Computed properties of BeAg2GeTe3Se (P1)

BeAg2GeTe3Se was built from BeAg2SnSe4 (I-4) by replacing 75% of the Se by Te in an ordered pattern, then replacing Sn by Ge.

r2SCAN: meta-GGA DFT (our DFT code), gave the structure
HSE06: hybrid DFT (our DFT code), relaxed for itself
PBEsol: plane-wave DFT (our DFT code), relaxed for itself

Computing times, on virtual CPUs of a shared AMD EPYC server
Method | k-points | One run
r2SCAN (our DFT code) | 7×7×9 | 3.8 min on 4 CPUs
PBEsol (our DFT code) | 7×7×9 | 4.1 min on 2 CPUs
SCAN+rVV10 (VASP) | 7×7×9 | not given
HSE06 (our DFT code) | 7×7×9 | 2.3 min on 16 CPUs
One run is the wall time to compute the 8-atom cell from scratch, at fixed geometry with those k-points, plus any analysis of its bands, orbitals and charges, which differs between methods.

Spin-orbit coupling is left out of the properties listed below, though the crystal holds Te.

data_BeAg2GeTe3Se
_symmetry_space_group_name_H-M 'P1'
_symmetry_Int_Tables_number 1
_cell_length_a 6.15
_cell_length_b 6.251
_cell_length_c 7.108
_cell_angle_alpha 116.05
_cell_angle_beta 114.49
_cell_angle_gamma 90.02
loop_
_atom_site_label
_atom_site_fract_x
_atom_site_fract_y
_atom_site_fract_z
Be1 0.489 0.5204 0.013
Te1 0.8587 0.4096 0.2308
Te2 0.1638 0.145 0.7668
Se1 0.379 0.8302 0.2392
Te3 0.5985 0.619 0.7612
Ag1 0.0109 0.9891 0.0104
Ag2 0.7412 0.2309 0.4847
Ge1 0.259 0.7558 0.494

Be has 1 Se at 2.23 and 3 Te at 2.45 to 2.46 Å; Ag has 1 Se at 2.67 to 2.69 and 3 Te at 2.76 to 2.81 Å; Ge has 1 Se at 2.43 and 3 Te at 2.61 to 2.62 Å.

Property | Method and value
Band gap (eV) | r2SCAN gives 0.69, HSE06 gives 1.23, PBEsol gives 0.29
Formation energy (eV/atom) | r2SCAN gives −0.239, HSE06 gives −0.289, PBEsol gives −0.153
Volume per atom (Å³) | r2SCAN gives 27.22, HSE06 gives 27.25, PBEsol gives 26.38
Harmonic-mean electron mass (m_e) | r2SCAN gives 0.276, HSE06 gives 0.290
Harmonic-mean hole mass (m_e) | r2SCAN gives 0.22, HSE06 gives 0.25

In r2SCAN the gap is indirect.

At 0 K, r2SCAN finds no imaginary vibration at the zone centre.